Relaxed structures: Ge3C

In Ge3C, one Ge atom in 24 (site 6 of 6) was replaced by Si or Bi. All runs used one cell of 32 atoms, in which the atoms and the lattice relaxed.

Si substituting for Ge (site 6 of 6) in Ge3C (P3m1), 1 in 24, relaxed in PBEsol (GPAW):
{"group": "P3m1", "cell": {"a": 7.198, "c": 12.179}, "sites": [["C", "1b", "1/3", "2/3", 0.5825], ["C", "1c", "2/3", "1/3", 0.1661], ["C", "3d", 0.1666, 0.3332, 0.1665], ["C", "3d", 0.333, 0.1665, 0.5832], ["Ge", "1a", 0, 0, 0.6331], ["Ge", "1b", "1/3", "2/3", 0.1192], ["Ge", "1b", "1/3", "2/3", 0.4193], ["Ge", "1b", "1/3", "2/3", 0.919], ["Ge", "1c", "2/3", "1/3", 0.3309], ["Ge", "3d", 0.0002, 0.5001, 0.6303], ["Ge", "3d", 0.1665, 0.333, 0.331], ["Ge", "3d", 0.3289, 0.1645, 0.9177], ["Ge", "3d", 0.333, 0.1665, 0.1186], ["Ge", "3d", 0.3332, 0.1666, 0.4199], ["Ge", "3d", 0.5001, 0.0002, 0.8317], ["Si", "1a", 0, 0, 0.8332]]}

Bi substituting for Ge (site 6 of 6) in Ge3C (P3m1), 1 in 24, relaxed in PBEsol (GPAW):
32
Lattice="6.1886 0 3.573 -6.1995 -0.0834 3.5919 -0.0825 -12.541 0.143" pbc="T T T"
Ge -0.052 -5.238 0.078
Ge -0.041 -1.537 0.059
Ge -0.272 -11.592 0.459
Ge -1.018 -7.776 1.751
C 1.01 -2.15 1.833
Ge 3.063 -1.54 1.829
Ge 1.039 -4.157 1.853
Bi -1.431 -10.343 2.466
Ge 2.131 -10.303 3.442
Ge -4.149 -7.936 3.593
Ge 2.062 -7.828 3.562
C -0.001 -7.274 3.58
Ge 0.003 -5.286 3.635
Ge -2.069 -4.187 3.571
Ge 4.054 -4.157 3.593
C -2.1 -2.18 3.624
C 4.085 -2.15 3.609
Ge -0.022 -1.615 3.638
Ge -4.426 -10.463 3.769
Ge 0.264 -11.737 4.159
Ge -3.076 -11.684 5.316
Ge -3.091 -5.344 5.342
Ge 2.444 -11.737 5.418
Ge -1.047 -7.936 5.384
C -3.112 -7.338 5.378
C 3.078 -7.274 5.358
Ge 3.029 -5.286 5.381
C 0.989 -2.209 5.421
Ge 3.038 -1.615 5.405
Ge 0.961 -4.196 5.469
Ge -1.062 -10.463 5.711
C -0.011 -7.306 7.153
